Relaxed structures: Ta2Nb2CN3

Biaxial strain was applied to Ta2Nb2CN3 in the (0001) plane. Positive strain is tensile. The atoms and the rest of the lattice relaxed, so that the only stress is the imposed one.

Ta2Nb2CN3 (P3m1), +0.5% biaxial strain in the (0001) plane, relaxed in PBE (VASP):
{"group": "P3m1", "cell": {"a": 3.021, "c": 11.065}, "sites": [["C", "1a", 0, 0, 0.2503], ["N", "1a", 0, 0, 0.5012], ["N", "1a", 0, 0, 0.7507], ["N", "1a", 0, 0, 0.9976], ["Nb", "1c", "2/3", "1/3", 0.1288], ["Nb", "1c", "2/3", "1/3", 0.6242], ["Ta", "1b", "1/3", "2/3", 0.3709], ["Ta", "1b", "1/3", "2/3", 0.8762]]}

Ta2Nb2CN3 (P3m1), +1% biaxial strain in the (0001) plane, relaxed in PBE (VASP):
{"group": "P3m1", "cell": {"a": 3.036, "c": 11.036}, "sites": [["C", "1a", 0, 0, 0.2504], ["N", "1a", 0, 0, 0.5013], ["N", "1a", 0, 0, 0.7507], ["N", "1a", 0, 0, 0.9975], ["Nb", "1c", "2/3", "1/3", 0.1289], ["Nb", "1c", "2/3", "1/3", 0.6242], ["Ta", "1b", "1/3", "2/3", 0.3709], ["Ta", "1b", "1/3", "2/3", 0.8763]]}

Ta2Nb2CN3 (P3m1), +1.5% biaxial strain in the (0001) plane, relaxed in PBE (VASP):
{"group": "P3m1", "cell": {"a": 3.051, "c": 11.009}, "sites": [["C", "1a", 0, 0, 0.2504], ["N", "1a", 0, 0, 0.5014], ["N", "1a", 0, 0, 0.7508], ["N", "1a", 0, 0, 0.9973], ["Nb", "1c", "2/3", "1/3", 0.1289], ["Nb", "1c", "2/3", "1/3", 0.6241], ["Ta", "1b", "1/3", "2/3", 0.3708], ["Ta", "1b", "1/3", "2/3", 0.8763]]}

Ta2Nb2CN3 (P3m1), +1.5% biaxial strain in the (0001) plane, other dimensions held, relaxed in PBE (VASP):
{"group": "P3m1", "cell": {"a": 3.051, "c": 11.095}, "sites": [["C", "1a", 0, 0, 0.2504], ["N", "1a", 0, 0, 0.5013], ["N", "1a", 0, 0, 0.7508], ["N", "1a", 0, 0, 0.9973], ["Nb", "1c", "2/3", "1/3", 0.129], ["Nb", "1c", "2/3", "1/3", 0.6241], ["Ta", "1b", "1/3", "2/3", 0.3707], ["Ta", "1b", "1/3", "2/3", 0.8763]]}
